Computed properties of BiSbSeTe2 (R-3m)

The starting structure is that of Sb2SeTe2 (R-3m), with 1/2 of the Sb replaced by Bi in one ordered arrangement.

Method
We optimised the atoms and lattice with plane-wave r2SCAN+D3(BJ) in our DFT code, keeping the symmetry. We then ran the hybrid HSE06+D3(BJ) (VASP) on the result. For comparison we relaxed it with rVV10 (our DFT code).

Computing times, on virtual CPUs of a shared AMD EPYC server
Method | k-points | One run
r2SCAN+D3(BJ) (our DFT code) | 7×7×7 | 2.4 min on 1 CPU
r2SCAN+D3(BJ) (VASP) | 7×7×7 | not given
rVV10 (our DFT code) | 7×7×7 | 84 s on 1 CPU
MS0 (VASP) | 7×7×7 | not given
r2SCAN+D4 (VASP) | 7×7×7 | not given
HSE06+D3(BJ) (VASP) | 4×4×4 | not given
HISS+SOC (our DFT code) | 4×4×4 | 2.3 min on 16 CPUs
One run is the wall time to compute the 10-atom cell from scratch, at fixed geometry with those k-points, plus any analysis of its bands, orbitals and charges, which differs between methods. Semilocal runs correct the energies, forces and stresses of HSE06+D3(BJ) (VASP) and HISS+SOC (our DFT code) for a coarse k-mesh, and a single run's time leaves them out.

Spin-orbit coupling is left out of the properties listed below, though the crystal holds Bi, Sb and Te. The HSE06+D3(BJ) k-mesh is coarse, which can put its gap about 0.05 eV off.

Structure
data_BiSbSeTe2
_symmetry_space_group_name_H-M 'R-3m'
_symmetry_Int_Tables_number 166
_cell_length_a 4.249
_cell_length_b 4.249
_cell_length_c 61.234
_cell_angle_alpha 90
_cell_angle_beta 90
_cell_angle_gamma 120
loop_
_atom_site_label
_atom_site_fract_x
_atom_site_fract_y
_atom_site_fract_z
Se1 0 0 0.2484
Sb1 0 0 0.4471
Te1 0 0 0.1416
Te2 0 0 0.3587
Bi1 0 0 0.0545

Bi has 3 Se at 3.08 and 3 Te at 3.03 Å; Sb has 3 Se at 3.02 and 3 Te at 2.99 Å.

Properties
Property | r2SCAN+D3(BJ) | HSE06+D3(BJ) | rVV10
Band gap (eV) | 0.36 | 0.49 | 0.00
Formation energy (eV/atom) | −0.267 | n/a | −0.237
Volume per atom (Å³) | 31.92 | n/a | 33.09
Bulk modulus (GPa) | n/a | n/a | 35
Harmonic-mean electron mass (m_e) | 0.103 | 0.101 | n/a
Harmonic-mean hole mass (m_e) | 0.15 | 0.16 | n/a

In r2SCAN+D3(BJ) the gap is direct; the valence edge is mainly Te p.

Stability
At 0 K, rVV10 finds no imaginary vibration at the zone centre.